Tetragonal Sr2CuMnO3Se from first principles

Sr2CuMnO3Se was modelled from Ca2CuFeO3Se (P4/nmm) by replacing Ca by Sr, then replacing Fe by Mn.

Method
VASP relaxed the cell in r2SCAN, with PBE PAW potentials (O, Mn_pv, Cu, Se, Sr_sv), a 520 eV cutoff, Gaussian smearing of 0.1 eV. A copy was also relaxed with PBEsol (VASP) and the machine-learned potential MACE-MPA-0.

Computing times, on virtual CPUs of a shared AMD EPYC server
Method | k-points | One run
r2SCAN (VASP) | 8×8×2 | not given
PBEsol (VASP) | 8×8×2 | not given
HSE06 (VASP) | 5×5×1 | not given
HSE03 (VASP) | 5×5×1 | not given
MACE-MPA-0 | n/a | under 1 s on 1 CPU
PBEsol+DMFT (w2dynamics) | 10×10×2 | 24 min on 8 CPUs
One run is the wall time to compute the 16-atom cell from scratch, at fixed geometry with those k-points, plus any analysis of its bands, orbitals and charges, which differs between methods. DMFT's k-points and times are for primitive cells, which can have fewer atoms, and one run covers its bands and all the iterations of its loop.

The formation energy's elemental references include antiferromagnetic fcc Mn. The spins were started parallel, and another order may lie lower.

Structure
The crystal is tetragonal (P4/nmm). Its primitive cell in POSCAR format:
Sr2CuMnO3Se
1.0
3.8939 0 0
0 3.8939 0
0 0 16.2676
O Sr Mn Cu Se
6 4 2 2 2
Direct
0.5 0 0.5676
0 0.5 0.4324
0 0 0.2939
0.5 0.5 0.7061
0.5 0.5 0.2939
0 0 0.7061
0.5 0 0.1946
0 0.5 0.8054
0.5 0 0.417
0 0.5 0.583
0.5 0 0.689
0 0.5 0.311
0 0 0
0.5 0.5 0
0.5 0 0.9049
0 0.5 0.0951

Stability
At 0 K, MACE-MPA-0 finds it unstable, with imaginary vibration in a supercell of 64 atoms (down to 305i cm⁻¹).

Properties
Property | r2SCAN | PBEsol | MACE-MPA-0
Formation energy (eV/atom) | −2.216 | −1.979 | n/a
Spin moment per atom (μB) | 0.51 | 0.50 | n/a
Volume per atom (Å³) | 15.42 | 14.95 | 16.17
Bulk modulus (GPa) | n/a | n/a | 64

It has no band gap in r2SCAN, and the states at the Fermi level are mainly Mn d and O p. Dynamical mean-field theory (PBEsol+DMFT in w2dynamics; U = 6.8 eV and J = 0.76 eV on Mn d; a static U of 8 eV on O p and 3 eV on Se p) describes the paramagnet at 600 K. Such results depend on U and J, and a gap is typically 0.6 eV off. The paramagnet is an insulator, whose states are 3% Mn d just below the gap and 85% just above. It has a gap of about 0.3 eV and unscreened d moments of up to 3.8 μB.

Experiment
The measured ordered moment of Mn is 3.76 μB (Clarke et al., 2019; it includes the orbital moment), while r2SCAN gives 3.68 μB.